Relaxed structures: Ti2CuH2

Films of Ti2CuH2 with (100) faces were cut to different thicknesses. Each has the bulk's composition, and bare surfaces. The in-plane lattice was held at the bulk's, and all atoms relaxed.

The (100) surface of Ti2CuH2 (I4/mmm), 4.7 Å film, relaxed in r2SCAN:
15
Lattice="3.1327 0 0 0 10.1697 0 0 0 16.1114" pbc="T T F"
H 0 2.516 6.277
H 0 7.654 6.277
Ti 1.566 1.386 6.487
Ti 1.566 8.784 6.487
Cu 1.566 5.085 6.804
Cu 0 0 8.056
H 1.566 2.347 8.056
Ti 0 3.338 8.056
Ti 0 6.832 8.056
H 1.566 7.822 8.056
Cu 1.566 5.085 9.308
Ti 1.566 1.386 9.624
Ti 1.566 8.784 9.624
H 0 2.516 9.834
H 0 7.654 9.834

The (100) surface of Ti2CuH2 (I4/mmm), 4.7 Å film, relaxed in PBEsol:
15
Lattice="3.1115 0 0 0 10.1168 0 0 0 16.1114" pbc="T T F"
H 0 2.53 6.29
H 0 7.586 6.29
Ti 1.556 1.381 6.496
Ti 1.556 8.736 6.496
Cu 1.556 5.058 6.801
Cu 0 0 8.056
H 1.556 2.333 8.056
Ti 0 3.32 8.056
Ti 0 6.797 8.056
H 1.556 7.784 8.056
Cu 1.556 5.058 9.311
Ti 1.556 1.381 9.616
Ti 1.556 8.736 9.616
H 0 2.53 9.821
H 0 7.586 9.821

The (100) surface of Ti2CuH2 (I4/mmm), 4.7 Å film, relaxed in r2SCAN+rVV10:
15
Lattice="3.1252 0 0 0 10.1385 0 0 0 16.1114" pbc="T T F"
H 0 2.517 6.278
H 0 7.621 6.278
Ti 1.563 1.381 6.484
Ti 1.563 8.757 6.484
Cu 1.563 5.069 6.802
Cu 0 0 8.056
H 1.563 2.337 8.056
Ti 0 3.332 8.056
Ti 0 6.807 8.056
H 1.563 7.802 8.056
Cu 1.563 5.069 9.31
Ti 1.563 1.381 9.628
Ti 1.563 8.757 9.628
H 0 2.517 9.834
H 0 7.621 9.834

The (100) surface of Ti2CuH2 (I4/mmm), 6.2 Å film, relaxed in r2SCAN:
20
Lattice="3.1327 0 0 0 10.1697 0 0 0 17.6671" pbc="T T F"
H 0 2.394 6.194
H 0 7.776 6.194
Ti 1.566 1.356 6.626
Cu 1.566 5.085 6.585
Ti 1.566 8.814 6.626
Ti 0 3.456 7.807
Ti 0 6.714 7.807
H 1.566 2.427 8.114
H 1.566 7.743 8.114
Cu 0 0 8.357
Cu 1.566 5.085 9.31
H 0 2.658 9.553
H 0 7.512 9.553
Ti 1.566 1.629 9.86
Ti 1.566 8.541 9.86
Ti 0 3.729 11.041
Ti 0 6.441 11.041
Cu 0 0 11.082
H 1.566 2.691 11.473
H 1.566 7.479 11.473

The (100) surface of Ti2CuH2 (I4/mmm), 6.2 Å film, relaxed in PBEsol:
20
Lattice="3.1115 0 0 0 10.1168 0 0 0 17.6671" pbc="T T F"
H 0 2.396 6.191
H 0 7.721 6.191
Cu 1.556 5.058 6.58
Ti 1.556 1.35 6.655
Ti 1.556 8.767 6.655
Ti 0 3.434 7.804
Ti 0 6.683 7.804
H 1.556 2.418 8.136
H 1.556 7.699 8.136
Cu 0 0 8.368
Cu 1.556 5.058 9.299
H 0 2.64 9.531
H 0 7.477 9.531
Ti 1.556 1.625 9.864
Ti 1.556 8.492 9.864
Ti 0 3.708 11.013
Ti 0 6.408 11.013
Cu 0 0 11.087
H 1.556 2.663 11.476
H 1.556 7.454 11.476

The (100) surface of Ti2CuH2 (I4/mmm), 6.2 Å film, relaxed in r2SCAN+rVV10:
20
Lattice="3.1252 0 0 0 10.1385 0 0 0 17.6671" pbc="T T F"
H 0 2.396 6.193
H 0 7.743 6.193
Ti 1.563 1.353 6.626
Cu 1.563 5.069 6.585
Ti 1.563 8.785 6.626
Ti 0 3.447 7.81
Ti 0 6.691 7.81
H 1.563 2.419 8.116
H 1.563 7.72 8.116
Cu 0 0 8.357
Cu 1.563 5.069 9.31
H 0 2.651 9.551
H 0 7.488 9.551
Ti 1.563 1.622 9.857
Ti 1.563 8.517 9.857
Ti 0 3.716 11.041
Ti 0 6.423 11.041
Cu 0 0 11.082
H 1.563 2.673 11.475
H 1.563 7.465 11.475

The (100) surface of Ti2CuH2 (I4/mmm), 7.8 Å film, relaxed in r2SCAN:
25
Lattice="3.1327 0 0 0 10.1697 0 0 0 19.2229" pbc="T T F"
H 0 2.496 6.245
H 0 7.674 6.245
Ti 1.566 1.421 6.625
Cu 1.566 5.085 6.568
Ti 1.566 8.748 6.625
Ti 0 3.563 7.898
Ti 0 6.607 7.898
H 1.566 2.572 8.053
H 1.566 7.597 8.053
Cu 0 0 8.262
Ti 1.566 1.537 9.611
H 0 2.673 9.611
Cu 1.566 5.085 9.611
H 0 7.496 9.611
Ti 1.566 8.633 9.611
Cu 0 0 10.961
H 1.566 2.572 11.17
H 1.566 7.597 11.17
Ti 0 3.563 11.325
Ti 0 6.607 11.325
Ti 1.566 1.421 12.598
Ti 1.566 8.748 12.598
Cu 1.566 5.085 12.655
H 0 2.496 12.978
H 0 7.674 12.978

The (100) surface of Ti2CuH2 (I4/mmm), 7.8 Å film, relaxed in PBEsol:
25
Lattice="3.1115 0 0 0 10.1168 0 0 0 19.2229" pbc="T T F"
H 0 2.512 6.263
H 0 7.605 6.263
Cu 1.556 5.058 6.566
Ti 1.556 1.422 6.654
Ti 1.556 8.695 6.654
Ti 0 3.55 7.909
Ti 0 6.567 7.909
H 1.556 2.569 8.074
H 1.556 7.547 8.074
Cu 0 0 8.266
Ti 1.556 1.526 9.611
H 0 2.668 9.611
Cu 1.556 5.058 9.611
H 0 7.449 9.611
Ti 1.556 8.591 9.611
Cu 0 0 10.957
H 1.556 2.569 11.149
H 1.556 7.547 11.149
Ti 0 3.55 11.314
Ti 0 6.567 11.314
Ti 1.556 1.422 12.569
Ti 1.556 8.695 12.569
Cu 1.556 5.058 12.657
H 0 2.512 12.96
H 0 7.605 12.96

The (100) surface of Ti2CuH2 (I4/mmm), 7.8 Å film, relaxed in r2SCAN+rVV10:
25
Lattice="3.1252 0 0 0 10.1385 0 0 0 19.2229" pbc="T T F"
H 0 2.494 6.247
H 0 7.645 6.247
Ti 1.563 1.413 6.624
Cu 1.563 5.069 6.565
Ti 1.563 8.725 6.624
Ti 0 3.554 7.902
Ti 0 6.584 7.902
H 1.563 2.563 8.053
H 1.563 7.575 8.053
Cu 0 0 8.267
Ti 1.563 1.535 9.611
H 0 2.669 9.611
Cu 1.563 5.069 9.611
H 0 7.47 9.611
Ti 1.563 8.603 9.611
Cu 0 0 10.956
H 1.563 2.563 11.17
H 1.563 7.575 11.17
Ti 0 3.554 11.321
Ti 0 6.584 11.321
Ti 1.563 1.413 12.599
Ti 1.563 8.725 12.599
Cu 1.563 5.069 12.657
H 0 2.494 12.976
H 0 7.645 12.976

The (100) surface of Ti2CuH2 (I4/mmm), 9.3 Å film, relaxed in r2SCAN:
30
Lattice="3.1327 0 0 0 10.1697 0 0 0 20.7786" pbc="T T F"
H 0 2.446 6.186
H 0 7.724 6.186
Ti 1.566 1.396 6.584
Cu 1.566 5.085 6.594
Ti 1.566 8.774 6.584
Ti 0 3.476 7.829
Ti 0 6.694 7.829
H 1.566 2.447 8.079
H 1.566 7.723 8.079
Cu 0 0 8.249
Cu 1.566 5.085 9.406
H 0 2.541 9.532
H 0 7.629 9.532
Ti 1.566 1.477 9.73
Ti 1.566 8.693 9.73
Ti 0 3.608 11.049
Ti 0 6.562 11.049
H 1.566 2.544 11.247
H 1.566 7.625 11.247
Cu 0 0 11.372
Cu 1.566 5.085 12.529
H 0 2.638 12.7
H 0 7.532 12.7
Ti 1.566 1.609 12.949
Ti 1.566 8.561 12.949
Cu 0 0 14.184
Ti 0 3.689 14.195
Ti 0 6.481 14.195
H 1.566 2.639 14.593
H 1.566 7.53 14.593

The (100) surface of Ti2CuH2 (I4/mmm), 9.3 Å film, relaxed in PBEsol:
30
Lattice="3.1115 0 0 0 10.1168 0 0 0 20.7786" pbc="T T F"
H 0 2.458 6.195
H 0 7.659 6.195
Ti 1.556 1.395 6.616
Cu 1.556 5.058 6.601
Ti 1.556 8.722 6.616
Ti 0 3.454 7.84
Ti 0 6.663 7.84
H 1.556 2.434 8.111
H 1.556 7.683 8.111
Cu 0 0 8.251
Cu 1.556 5.058 9.403
H 0 2.523 9.528
H 0 7.594 9.528
Ti 1.556 1.46 9.744
Ti 1.556 8.657 9.744
Ti 0 3.599 11.034
Ti 0 6.518 11.034
H 1.556 2.535 11.25
H 1.556 7.582 11.25
Cu 0 0 11.376
Cu 1.556 5.058 12.528
H 0 2.624 12.667
H 0 7.492 12.667
Ti 1.556 1.604 12.938
Ti 1.556 8.513 12.938
Cu 0 0 14.178
Ti 0 3.664 14.162
Ti 0 6.453 14.162
H 1.556 2.6 14.583
H 1.556 7.517 14.583

The (100) surface of Ti2CuH2 (I4/mmm), 9.3 Å film, relaxed in r2SCAN+rVV10:
30
Lattice="3.1252 0 0 0 10.1385 0 0 0 20.7786" pbc="T T F"
H 0 2.449 6.188
H 0 7.69 6.188
Ti 1.563 1.393 6.586
Cu 1.563 5.069 6.595
Ti 1.563 8.746 6.586
Ti 0 3.468 7.837
Ti 0 6.67 7.837
H 1.563 2.439 8.083
H 1.563 7.699 8.083
Cu 0 0 8.249
Cu 1.563 5.069 9.411
H 0 2.534 9.533
H 0 7.605 9.533
Ti 1.563 1.471 9.729
Ti 1.563 8.668 9.729
Ti 0 3.599 11.049
Ti 0 6.54 11.049
H 1.563 2.535 11.246
H 1.563 7.603 11.246
Cu 0 0 11.368
Cu 1.563 5.069 12.529
H 0 2.63 12.696
H 0 7.508 12.696
Ti 1.563 1.601 12.942
Ti 1.563 8.538 12.942
Cu 0 0 14.183
Ti 0 3.677 14.193
Ti 0 6.462 14.193
H 1.563 2.62 14.591
H 1.563 7.518 14.591
